Relaxed structures: AgInSTe

A uniaxial stress strained AgInSTe along [010]. Positive strain is tensile. Indices refer to the conventional cell of the ordered crystal (I212121). On the tetragonal axes of the simpler crystal in which Ag and In aren't told apart, [010] is of the type <110>. The atoms and the rest of the lattice relaxed, so that the only stress is the imposed one.

AgInSTe (I212121), -0.75% uniaxial strain along [010], relaxed in PBEsol (VASP):
{"group": "I2_12_12_1", "cell": {"a": 6.037, "b": 6.145, "c": 12.081}, "sites": [["Ag", "4c", 0, 0.25, 0.4026], ["In", "4c", 0, 0.25, 0.8824], ["S", "4b", 0.25, 0.0157, 0], ["Te", "4a", 0.2257, 0.5, 0.25]]}

AgInSTe (I212121), -1.5% uniaxial strain along [010], relaxed in PBEsol (VASP):
{"group": "I2_12_12_1", "cell": {"a": 6.059, "b": 6.099, "c": 12.12}, "sites": [["Ag", "4c", 0, 0.25, 0.4023], ["In", "4c", 0, 0.25, 0.8826], ["S", "4b", 0.25, 0.0152, 0], ["Te", "4a", 0.2261, 0.5, 0.25]]}

AgInSTe (I212121), -2.25% uniaxial strain along [010], relaxed in PBEsol (VASP):
{"group": "I2_12_12_1", "cell": {"a": 6.053, "b": 6.081, "c": 12.157}, "sites": [["Ag", "4c", 0, 0.25, 0.3482], ["In", "4c", 0, 0.25, 0.8672], ["S", "4a", 0.2354, 0, 0.75], ["Te", "4b", 0.25, 0.4768, 0.5]]}

AgInSTe (I212121), -2.25% uniaxial strain along [010], other dimensions held, relaxed in PBEsol (VASP):
{"group": "I2_12_12_1", "cell": {"a": 6.016, "b": 6.053, "c": 12.043}, "sites": [["Ag", "4c", 0, 0.25, 0.4037], ["In", "4c", 0, 0.25, 0.8819], ["S", "4b", 0.25, 0.0157, 0], ["Te", "4a", 0.2239, 0.5, 0.25]]}
